Relaxed structures: Pb2Sn2Se3Te

In Pb2Sn2Se3Te, a fraction x of the Pb atoms was replaced by Ge. Every composition used one cell of 8 atoms with 2 of these sites, and the atoms and the lattice relaxed.

Pb2Sn2Se3Te (Amm2), relaxed in LDA (GPAW):
{"group": "Amm2", "cell": {"a": 8.613, "b": 4.245, "c": 11.712}, "sites": [["Pb", "2a", 0, 0, 0.1166], ["Pb", "2b", 0.5, 0, 0.1171], ["Se", "2b", 0.5, 0, 0.3618], ["Se", "4c", 0.2512, 0, 0.6435], ["Sn", "4c", 0.2647, 0, 0.8702], ["Te", "2a", 0, 0, 0.3771]]}

PbGeSn2Se3Te (Amm2), unstable to distortion according to a learned potential, relaxed in rVV10 (our DFT code):
{"group": "Amm2", "cell": {"a": 8.853, "b": 4.337, "c": 12.158}, "sites": [["Ge", "2b", 0.5, 0, 0.1412], ["Pb", "2a", 0, 0, 0.1219], ["Se", "2b", 0.5, 0, 0.3519], ["Se", "4c", 0.2661, 0, 0.6387], ["Sn", "4c", 0.265, 0, 0.8658], ["Te", "2a", 0, 0, 0.3759]]}

PbGeSn2Se3Te (Amm2), unstable to distortion according to a learned potential, relaxed in LDA (GPAW):
{"group": "Amm2", "cell": {"a": 8.469, "b": 4.181, "c": 11.532}, "sites": [["Ge", "2b", 0.5, 0, 0.1327], ["Pb", "2a", 0, 0, 0.116], ["Se", "2b", 0.5, 0, 0.3509], ["Se", "4c", 0.2688, 0, 0.6394], ["Sn", "4c", 0.2672, 0, 0.873], ["Te", "2a", 0, 0, 0.3755]]}

Ge2Sn2Se3Te (Amm2), unstable to distortion according to a learned potential, relaxed in LDA (GPAW):
{"group": "Amm2", "cell": {"a": 8.225, "b": 4.135, "c": 11.246}, "sites": [["Ge", "2a", 0, 0, 0.1256], ["Ge", "2b", 0.5, 0, 0.1261], ["Se", "2b", 0.5, 0, 0.3466], ["Se", "4c", 0.2513, 0, 0.6371], ["Sn", "4c", 0.2651, 0, 0.8824], ["Te", "2a", 0, 0, 0.3625]]}
